Relaxed structures: In12SnBi3

One point defect at a time was put into In12SnBi3: In vacancy (site 5 of 5); In-on-Bi antisite (site 2 of 2). The perfect cell has 32 atoms. Its lattice was held, and the atoms relaxed.

A neutral In vacancy (site 5 of 5) in In12SnBi3 (P4/mmm), 32-atom cell, relaxed in PBEsol:
31
Lattice="-4.5549 4.5549 0 4.5549 4.5549 0 0 -4.5549 -20.8095" pbc="T T T"
In 0 -4.443 -20.762
In 0 -0.112 -20.762
Sn -2.153 2.277 -20.785
Sn 2.153 2.277 -20.785
In 0 -2.277 -18.275
In 0 2.277 -18.28
In -2.277 0 -18.158
In 2.277 0 -18.158
In 0 0.335 -15.665
In 0 4.22 -15.665
Bi -2.652 2.277 -15.452
Bi 2.652 2.277 -15.452
In -2.277 0 -13.055
In 2.277 0 -13.055
In 0 2.277 -13.055
In 0 0.224 -10.527
Bi -2.554 2.277 -10.514
Bi 2.554 2.277 -10.514
In 0 4.331 -10.527
In 0 2.277 -7.981
In -2.277 4.555 -7.848
In 2.277 4.555 -7.848
In 0 6.832 -7.794
Bi -1.898 2.277 -5.217
Bi 1.898 2.277 -5.217
In 0 -0.355 -5.115
In 0 4.91 -5.115
In -2.277 4.555 -2.526
In 2.277 4.555 -2.526
In 0 6.832 -2.484
In 0 2.277 -2.403

A neutral In-on-Bi antisite (site 2 of 2) in In12SnBi3 (P4/mmm), 32-atom cell, relaxed in PBEsol:
{"group": "I4mm", "cell": {"a": 6.442, "c": 41.619}, "sites": [["Bi", "2a", 0, 0, 0.1239], ["Bi", "2a", 0, 0, 0.2503], ["Bi", "2a", 0, 0, 0.3769], ["Bi", "2a", 0, 0, 0.6241], ["Bi", "2a", 0, 0, 0.7506], ["In", "2a", 0, 0, 0.877], ["In", "4b", 0, 0.5, 0.1223], ["In", "4b", 0, 0.5, 0.2518], ["In", "4b", 0, 0.5, 0.3771], ["In", "4b", 0, 0.5, 0.4986], ["In", "8c", 0.2492, 0.2492, 0.5594], ["In", "8c", 0.2492, 0.2492, 0.9387], ["In", "8c", 0.2496, 0.2496, 0.8148], ["In", "8c", 0.2496, 0.2496, 0.1871], ["Sn", "2a", 0, 0, 0.4984], ["Sn", "2a", 0, 0, 0.9991]]}
